Relaxed structures: ZrTi3Si4

Biaxial strain was applied to ZrTi3Si4 in the (100) plane. Positive strain is tensile. Indices refer to the conventional cell of the ordered crystal (Cmc21). The atoms and the rest of the lattice relaxed, so that the only stress is the imposed one.

ZrTi3Si4 (Cmc21), -3% biaxial strain in the (100) plane, relaxed in r2SCAN:
{"group": "Cmc2_1", "cell": {"a": 7.511, "b": 9.862, "c": 6.455}, "sites": [["Si", "4a", 0, 0.1945, 0.4615], ["Si", "4a", 0, 0.2972, 0.9539], ["Si", "8b", 0.2433, 0.0548, 0.542], ["Ti", "4a", 0, 0.058, 0.8226], ["Ti", "8b", 0.2478, 0.19, 0.1777], ["Zr", "4a", 0, 0.4407, 0.3227]]}

ZrTi3Si4 (Cmc21), -3% biaxial strain in the (100) plane, relaxed in PBE:
{"group": "Cmc2_1", "cell": {"a": 7.547, "b": 9.893, "c": 6.476}, "sites": [["Si", "4a", 0, 0.195, 0.4613], ["Si", "4a", 0, 0.2967, 0.9536], ["Si", "8b", 0.2432, 0.0541, 0.5423], ["Ti", "4a", 0, 0.0577, 0.8224], ["Ti", "8b", 0.2479, 0.1902, 0.1779], ["Zr", "4a", 0, 0.441, 0.3223]]}

ZrTi3Si4 (Cmc21), -1.5% biaxial strain in the (100) plane, relaxed in r2SCAN:
{"group": "Cmc2_1", "cell": {"a": 7.431, "b": 10.015, "c": 6.554}, "sites": [["Si", "4a", 0, 0.1946, 0.4601], ["Si", "4a", 0, 0.298, 0.9537], ["Si", "8b", 0.2433, 0.0549, 0.5427], ["Ti", "4a", 0, 0.0592, 0.8234], ["Ti", "8b", 0.2481, 0.1891, 0.177], ["Zr", "4a", 0, 0.4397, 0.3236]]}

ZrTi3Si4 (Cmc21), -1.5% biaxial strain in the (100) plane, relaxed in PBE:
{"group": "Cmc2_1", "cell": {"a": 7.462, "b": 10.046, "c": 6.576}, "sites": [["Si", "4a", 0, 0.1951, 0.4599], ["Si", "4a", 0, 0.2976, 0.9535], ["Si", "8b", 0.2433, 0.0542, 0.543], ["Ti", "4a", 0, 0.0591, 0.8233], ["Ti", "8b", 0.2482, 0.1893, 0.177], ["Zr", "4a", 0, 0.4399, 0.3233]]}

ZrTi3Si4 (Cmc21), +1.5% biaxial strain in the (100) plane, relaxed in r2SCAN:
{"group": "Cmc2_1", "cell": {"a": 7.274, "b": 10.32, "c": 6.754}, "sites": [["Si", "4a", 0, 0.1953, 0.4574], ["Si", "4a", 0, 0.2996, 0.9529], ["Si", "8b", 0.243, 0.0549, 0.5441], ["Ti", "4a", 0, 0.0618, 0.8254], ["Ti", "8b", 0.2484, 0.1873, 0.1753], ["Zr", "4a", 0, 0.4378, 0.3253]]}

ZrTi3Si4 (Cmc21), +1.5% biaxial strain in the (100) plane, relaxed in PBE:
{"group": "Cmc2_1", "cell": {"a": 7.299, "b": 10.352, "c": 6.776}, "sites": [["Si", "4a", 0, 0.1959, 0.4575], ["Si", "4a", 0, 0.2992, 0.9529], ["Si", "8b", 0.243, 0.0541, 0.5442], ["Ti", "4a", 0, 0.0617, 0.8252], ["Ti", "8b", 0.2484, 0.1874, 0.1755], ["Zr", "4a", 0, 0.4381, 0.3249]]}

ZrTi3Si4 (Cmc21), +3% biaxial strain in the (100) plane, relaxed in r2SCAN:
{"group": "Cmc2_1", "cell": {"a": 7.199, "b": 10.473, "c": 6.854}, "sites": [["Si", "4a", 0, 0.1957, 0.4562], ["Si", "4a", 0, 0.3004, 0.9526], ["Si", "8b", 0.2428, 0.0547, 0.5449], ["Ti", "4a", 0, 0.0632, 0.8265], ["Ti", "8b", 0.2485, 0.1864, 0.1744], ["Zr", "4a", 0, 0.437, 0.326]]}

ZrTi3Si4 (Cmc21), +3% biaxial strain in the (100) plane, relaxed in PBE:
{"group": "Cmc2_1", "cell": {"a": 7.219, "b": 10.505, "c": 6.877}, "sites": [["Si", "4a", 0, 0.1964, 0.4563], ["Si", "4a", 0, 0.3, 0.9526], ["Si", "8b", 0.2427, 0.054, 0.5449], ["Ti", "4a", 0, 0.0632, 0.8262], ["Ti", "8b", 0.2485, 0.1865, 0.1747], ["Zr", "4a", 0, 0.4373, 0.3256]]}

ZrTi3Si4 (Cmc21), +3% biaxial strain in the (100) plane, other dimensions held, relaxed in r2SCAN:
{"group": "Cmc2_1", "cell": {"a": 7.355, "b": 10.473, "c": 6.854}, "sites": [["Si", "4a", 0, 0.1952, 0.457], ["Si", "4a", 0, 0.2999, 0.9529], ["Si", "8b", 0.243, 0.0549, 0.5444], ["Ti", "4a", 0, 0.062, 0.8255], ["Ti", "8b", 0.2485, 0.1873, 0.1753], ["Zr", "4a", 0, 0.4377, 0.3253]]}

ZrTi3Si4 (Cmc21), +3% biaxial strain in the (100) plane, other dimensions held, relaxed in PBE:
{"group": "Cmc2_1", "cell": {"a": 7.38, "b": 10.505, "c": 6.877}, "sites": [["Si", "4a", 0, 0.1959, 0.457], ["Si", "4a", 0, 0.2994, 0.9529], ["Si", "8b", 0.243, 0.0541, 0.5444], ["Ti", "4a", 0, 0.0619, 0.8252], ["Ti", "8b", 0.2486, 0.1874, 0.1755], ["Zr", "4a", 0, 0.438, 0.3249]]}
